Bi3SbSe6 (P21/m)

The starting structure is a calculated one from the Alexandria database (agm003575273).

Method
The geometry is from PBEsol (GPAW, 550 eV cutoff) under symmetry constraints. Single-point runs followed with the hybrid HSE06 (VASP). Values from the machine-learned potential MACE-MPA-0 follow a separate relaxation.

Computing times, on virtual CPUs of a shared Intel Xeon server
Method | k-points | One run
PBEsol (GPAW) | 2×6×2 | 3.5 min on 8 CPUs
r2SCAN (VASP) | 2×6×2 | not given
HSE06 (VASP) | 1×3×1 | not given
HSE12s (VASP) | 1×3×1 | not given
MACE-MPA-0 | n/a | under 1 s on 1 CPU
One run is the wall time to compute the 20-atom cell from scratch, at fixed geometry with those k-points, plus any analysis of its bands, orbitals and charges, which differs between methods.

Spin-orbit coupling is left out of the properties listed below, though the crystal holds Bi and Sb.

Properties
Method | Band gap (eV) | Formation energy (eV/atom) | Volume per atom (Å³) | Bulk modulus (GPa)
PBEsol | 0.60 | −0.317 | 28.24 | n/a
HSE06 | 1.18 | n/a | n/a | n/a
MACE-MPA-0 | n/a | −0.358 | 31.02 | 21

In PBEsol the gap is indirect; the valence edge is mainly Se p.

Stability
At 0 K, MACE-MPA-0 finds no imaginary vibration in a supercell of 80 atoms.

Structure
{"space_group": "P21/m (No. 11)", "abc_angstrom": [12.022, 4.077, 12.108], "angles": [90, 107.87, 90], "sites": [["Se", "2e", 0.968, 0.25, 0.1135], ["Se", "2e", 0.2296, 0.75, 0.253], ["Se", "2e", 0.3865, 0.75, 0.0709], ["Se", "2e", 0.5746, 0.25, 0.3955], ["Se", "2e", 0.2462, 0.25, 0.7921], ["Se", "2e", 0.1292, 0.25, 0.4932], ["Sb", "2e", 0.1847, 0.25, 0.9858], ["Bi", "2e", 0.0384, 0.75, 0.3331], ["Bi", "2e", 0.5769, 0.25, 0.1486], ["Bi", "2e", 0.3444, 0.25, 0.4255]]}